Relaxed structures: In6PAs3Sb2

One point defect at a time was put into In6PAs3Sb2: P-on-As antisite (site 3 of 3); In vacancy (site 5 of 6). The perfect cell has 36 atoms. Its lattice was held, and the atoms relaxed.

In6PAs3Sb2 (P3m1), relaxed in PBE (GPAW):
{"group": "P3m1", "cell": {"a": 4.44, "c": 21.798}, "sites": [["As", "1a", 0, 0, 0.5046], ["As", "1b", "1/3", "2/3", 0.3428], ["As", "1c", "2/3", "1/3", 0.6662], ["In", "1a", 0, 0, 0.122], ["In", "1a", 0, 0, 0.6272], ["In", "1b", "1/3", "2/3", 0.4657], ["In", "1b", "1/3", "2/3", 0.9411], ["In", "1c", "2/3", "1/3", 0.3038], ["In", "1c", "2/3", "1/3", 0.7888], ["P", "1b", "1/3", "2/3", 0.8233], ["Sb", "1a", 0, 0, 0.992], ["Sb", "1c", "2/3", "1/3", 0.1725]]}

A neutral P-on-As antisite (site 3 of 3) in In6PAs3Sb2 (P3m1), 36-atom cell, relaxed in PBE (GPAW):
{"group": "P31m", "cell": {"a": 7.691, "c": 21.798}, "sites": [["As", "2b", "1/3", "2/3", 0.6575], ["As", "3c", 0, 0.334, 0.3342], ["As", "3c", 0, 0.6678, 0.4964], ["In", "1a", 0, 0, 0.0585], ["In", "1a", 0, 0, 0.5373], ["In", "2b", "1/3", "2/3", 0.0588], ["In", "2b", "1/3", "2/3", 0.5348], ["In", "3c", 0, 0.3252, 0.6949], ["In", "3c", 0, "1/3", 0.2114], ["In", "3c", 0, 0.6662, 0.8773], ["In", "3c", 0, 0.6676, 0.3735], ["P", "1a", 0, 0, 0.1765], ["P", "1a", 0, 0, 0.6569], ["P", "2b", "1/3", "2/3", 0.1767], ["Sb", "3c", 0, 0.3323, 0.8265], ["Sb", "3c", 0, 0.6662, 0.0074]]}

A neutral In vacancy (site 5 of 6) in In6PAs3Sb2 (P3m1), 36-atom cell, spin-polarized, relaxed in PBE (GPAW):
{"group": "P31m", "cell": {"a": 7.691, "c": 21.798}, "sites": [["As", "1a", 0, 0, 0.3361], ["As", "2b", "1/3", "2/3", 0.336], ["As", "3c", 0, 0.3341, 0.5004], ["As", "3c", 0, 0.6901, 0.6655], ["In", "1a", 0, 0, 0.2121], ["In", "2b", "1/3", "2/3", 0.2124], ["In", "2b", "1/3", "2/3", 0.6915], ["In", "3c", 0, 0.3074, 0.8703], ["In", "3c", 0, 0.3338, 0.3771], ["In", "3c", 0, 0.6664, 0.0576], ["In", "3c", 0, 0.6685, 0.5427], ["P", "3c", 0, 0.6659, 0.1762], ["Sb", "1a", 0, 0, 0.7956], ["Sb", "2b", "1/3", "2/3", 0.8259], ["Sb", "3c", 0, 0.3311, 0.003]]}
